In4GeS3 (I4/mmm)

The starting structure is a calculated one from the Alexandria database (agm002311149).

Our DFT code relaxed the cell in r2SCAN, with our DFT code's soft PAW datasets, plane waves to 500 eV, Gaussian smearing of 0.1 eV. A copy was also relaxed with PBEsol (our DFT code) and the machine-learned potential PET-MAD-S 1.6.

Computing times, on virtual CPUs of a shared AMD EPYC server
Method | k-points | One run
r2SCAN (our DFT code) | 10×10×10 | 79 s on 1 CPU
r2SCAN (VASP) | 10×10×10 | not given
PBEsol (our DFT code) | 10×10×10 | 54 s on 1 CPU
r2SCAN (our DFT code, second run) | 10×10×10 | 79 s on 1 CPU
HSE06 (our DFT code) | 10×10×10 | 72 s on 16 CPUs
HISS (our DFT code) | 10×10×10 | 80 s on 16 CPUs
PET-MAD-S 1.6 | n/a | under 1 s on 1 CPU
One run is the wall time to compute the 8-atom cell from scratch, at fixed geometry with those k-points, plus any analysis of its bands, orbitals and charges, which differs between methods.

The formation energy's elemental references include the S8 molecule. The density of states is a broadened average over interpolated bands, and can be 20% or more from the value at the Fermi level itself.

The crystal is tetragonal, I4/mmm (No. 139), with a = 5.620 Å, c = 11.207 Å. Its sites are S 2b (0, 0, 1/2), 4d (0, 1/2, 1/4); Ge 2a (0, 0, 0); In 4c (0, 1/2, 0), 4e (0, 0, 0.2475).

Formation energy (eV/atom): r2SCAN gives −0.455, PBEsol gives −0.366, PET-MAD-S 1.6 gives −0.464
Volume per atom (Å³): r2SCAN gives 22.13, PBEsol gives 21.63, PET-MAD-S 1.6 gives 22.14
Bulk modulus (GPa): PBEsol gives 68, PET-MAD-S 1.6 gives 61
Density of states at E_F (states/eV per atom): r2SCAN gives 0.25, PBEsol gives 0.26
Shear modulus (GPa): PBEsol gives 35, PET-MAD-S 1.6 gives 30
Debye temperature from elasticity (K): PBEsol gives 287, PET-MAD-S 1.6 gives 265
Highest phonon at Γ (cm⁻¹): PBEsol gives 211, PET-MAD-S 1.6 gives 204

It has no band gap in r2SCAN, and the states at the Fermi level are mainly In s and S p. It has none in HSE06 or HISS either.

At 0 K, PBEsol finds no imaginary vibration at the zone centre.